Relaxed structures: Hf2ZrCN2

Films of Hf2ZrCN2 with (010) faces were cut to different thicknesses. Each has the bulk's composition, and bare surfaces. Indices refer to the conventional cell of the ordered crystal (Imm2). The in-plane lattice was held at the bulk's, and all atoms relaxed.

The (010) surface of Hf2ZrCN2 (Imm2), 4.6 Å film, relaxed in PBE (VASP):
12
Lattice="9.7696 0 0 0 3.2494 0 0 0 15.2932" pbc="T T F"
C 3.294 0 6.446
N 6.554 0 6.508
N 9.687 0 6.509
Zr 1.648 1.625 6.536
Hf 4.887 1.625 6.6
Hf 8.125 1.625 6.625
Hf 0.002 0 8.693
Hf 3.24 0 8.668
Zr 6.533 0 8.758
N 1.669 1.625 8.785
N 4.802 1.625 8.785
C 8.179 1.625 8.847

The (010) surface of Hf2ZrCN2 (Imm2), 6.9 Å film, relaxed in PBE (VASP):
18
Lattice="9.7696 0 0 0 3.2494 0 0 0 17.5863" pbc="T T F"
N 6.562 0 6.445
C 3.29 0 6.458
N 9.685 0 6.482
Zr 1.652 1.625 6.601
Hf 4.875 1.625 6.634
Hf 8.136 1.625 6.618
Hf 3.247 0 8.793
Zr 6.521 0 8.793
Hf 9.765 0 8.793
N 1.646 1.625 8.793
N 4.83 1.625 8.793
C 8.172 1.625 8.793
Zr 1.652 1.625 10.985
Hf 4.875 1.625 10.953
Hf 8.136 1.625 10.968
C 3.29 0 11.128
N 6.562 0 11.141
N 9.685 0 11.105

The (010) surface of Hf2ZrCN2 (Imm2), 9.2 Å film, relaxed in PBE (VASP):
24
Lattice="9.7696 0 0 0 3.2494 0 0 0 19.8795" pbc="T T F"
C 3.291 0 6.449
N 6.553 0 6.496
N 9.691 0 6.509
Zr 1.655 1.625 6.57
Hf 4.876 1.625 6.623
Hf 8.136 1.625 6.642
N 1.64 1.625 8.69
N 4.834 1.625 8.723
Hf 3.242 0 8.814
Hf 9.753 0 8.848
C 8.177 1.625 8.773
Zr 6.539 0 8.874
Zr 1.654 1.625 11.005
Hf 4.869 1.625 11.031
C 3.292 0 11.107
Hf 8.127 1.625 11.065
N 6.525 0 11.189
N 9.719 0 11.156
Hf 3.251 0 13.238
Zr 6.54 0 13.309
Hf 9.761 0 13.257
N 1.668 1.625 13.383
N 4.807 1.625 13.37
C 8.176 1.625 13.431
